Relaxed structures: SnCSi6

In SnCSi6, one Si atom in 24 (next to 1 C) was replaced by B or Sb. All runs used one cell of 32 atoms, in which the atoms and the lattice relaxed.

B substituting for Si (next to 1 C) in SnCSi6 (P-42m), 1 in 24, relaxed in LDA:
32
Lattice="0 -7.4126 -5.0026 0 7.5092 -5.1418 7.4495 -0.0483 5.0722" pbc="T T T"
Sn 1.846 -1.789 -7.598
C 1.865 1.965 -7.589
Si 0.244 1.932 -6.473
Si 3.454 1.973 -6.382
Si 3.742 0.04 -5.097
Si 0.018 3.791 -5.101
Si 3.707 -3.67 -5.032
Si 1.931 3.433 -3.784
Si 1.793 -4.028 -3.714
Si 5.587 -3.398 -3.677
Si 5.587 -0.242 -3.698
Si 1.865 0.342 -3.719
Si 1.859 -7.119 -3.65
Sn 5.587 2.089 -2.733
C 5.587 5.446 -2.704
Sn 1.879 -1.837 -2.525
C 5.587 -1.819 -2.494
C 1.859 1.916 -2.517
Si 4.048 5.56 -1.454
Si 7.126 5.56 -1.454
Si 3.481 1.884 -1.401
Si 4.031 -1.892 -1.295
Si 7.143 -1.892 -1.295
Si 0.27 1.925 -1.31
Si 3.73 0.023 -0.011
Si 7.444 0.023 -0.011
Si 3.954 -3.702 0.186
Si 7.22 -3.702 0.186
Si 5.587 -0.423 1.33
B 5.587 -3.408 1.396
Sn 5.587 1.798 2.489
Si 7.432 -0.056 5.047

Sb substituting for Si (next to 1 C) in SnCSi6 (P-42m), 1 in 24, relaxed in LDA:
32
Lattice="0 -7.5656 -5.3007 0 7.4824 -5.1811 7.5239 0.0416 5.2409" pbc="T T T"
Si 3.424 1.792 -6.686
Si 0.341 1.838 -6.596
Si 0.171 -3.839 -5.428
Si 0.018 -7.531 -5.274
Si 0.007 -0.056 -5.228
Si 3.744 -0.007 -5.214
Si 1.877 -7.266 -3.91
Si 1.903 -4.083 -3.882
Si 5.643 -3.489 -3.87
Si 5.643 -0.344 -3.864
Si 1.885 0.258 -3.85
Si 1.859 3.441 -3.823
C 1.865 -5.688 -2.711
C 1.897 1.836 -2.652
Sn 5.643 -5.641 -2.649
Sn 1.855 -1.916 -2.633
C 5.643 -1.917 -2.645
Sn 1.907 5.608 -2.574
Sn 5.643 1.675 -2.433
C 5.643 5.817 -2.399
Si 4.051 -1.87 -1.434
Si 7.235 -1.87 -1.434
Si 0.338 1.834 -1.445
Si 3.421 1.879 -1.355
Si 4.041 5.693 -1.279
Si 7.245 5.693 -1.279
Si 3.591 -3.797 -0.188
Si 3.755 -0.014 0.013
Si 3.776 3.766 0.037
Si 7.51 3.766 0.037
Sb 5.643 -3.522 1.315
Si 5.643 -0.234 1.418
